Tetragonal Cs2PdCuCl6 from first principles

The starting structure is a calculated one, made by putting other elements into a structure from the Materials Project or the Crystallography Open Database and relaxing it with the learned potential PET-OMat.

Our DFT code relaxed the cell in r2SCAN, with our DFT code's soft PAW datasets, plane waves to 500 eV, Gaussian smearing of 0.1 eV. A copy was also relaxed with the hybrid HSE06 (our DFT code), PBEsol (our DFT code) and the machine-learned potential SevenNet-l3i5.

Computing times, on virtual CPUs of a shared Intel Xeon server
Method | k-points | One run
r2SCAN (our DFT code) | 6×6×6 | 2.9 min on 1 CPU
PBEsol (our DFT code) | 6×6×6 | 80 s on 1 CPU
MGGAC (VASP) | 6×6×6 | not given
r2SCAN+rVV10 (VASP) | 6×6×6 | not given
HISS (our DFT code) | 6×6×6 | 2.9 min on 8 CPUs
HSE06 (our DFT code) | 6×6×6 | 3.2 min on 8 CPUs
SevenNet-l3i5 | n/a | under 1 s on 1 CPU
One run is the wall time to compute the 10-atom cell from scratch, at fixed geometry with those k-points, plus any analysis of its bands, orbitals and charges, which differs between methods.

HSE06 tends to make a metal's bands too wide and its moments too large, so a GGA is often nearer to measurement. The density of states is a broadened average over interpolated bands, and can be 20% or more from the value at the Fermi level itself.

data_Cs2PdCuCl6
_symmetry_space_group_name_H-M 'I4/mmm'
_symmetry_Int_Tables_number 139
_cell_length_a 7.138
_cell_length_b 7.138
_cell_length_c 10.078
_cell_angle_alpha 90
_cell_angle_beta 90
_cell_angle_gamma 90
loop_
_atom_site_label
_atom_site_fract_x
_atom_site_fract_y
_atom_site_fract_z
Cl1 0 0 0.2206
Cl2 0.2645 0.2645 0
Cu1 0 0 0
Pd1 0 0 0.5
Cs1 0 0.5 0.25

Property | r2SCAN | HSE06 | PBEsol | SevenNet-l3i5
Formation energy (eV/atom) | −1.376 | −1.218 | −1.204 | −1.177
Volume per atom (Å³) | 25.67 | 27.24 | 23.98 | 28.61
Density of states within 0.4 eV of E_F (states/eV per atom) | 0.26 | 0.23 | 0.22 | n/a

It has no band gap in r2SCAN, and the states at the Fermi level are mainly Cl p and Pd d. It has none in HISS or HSE06 either. PBEsol+DMFT in the program w2dynamics has no result, as it moved more charge than its fixed density allows.

At 0 K, r2SCAN finds no imaginary vibration at the zone centre, though PBEsol finds it unstable against strain.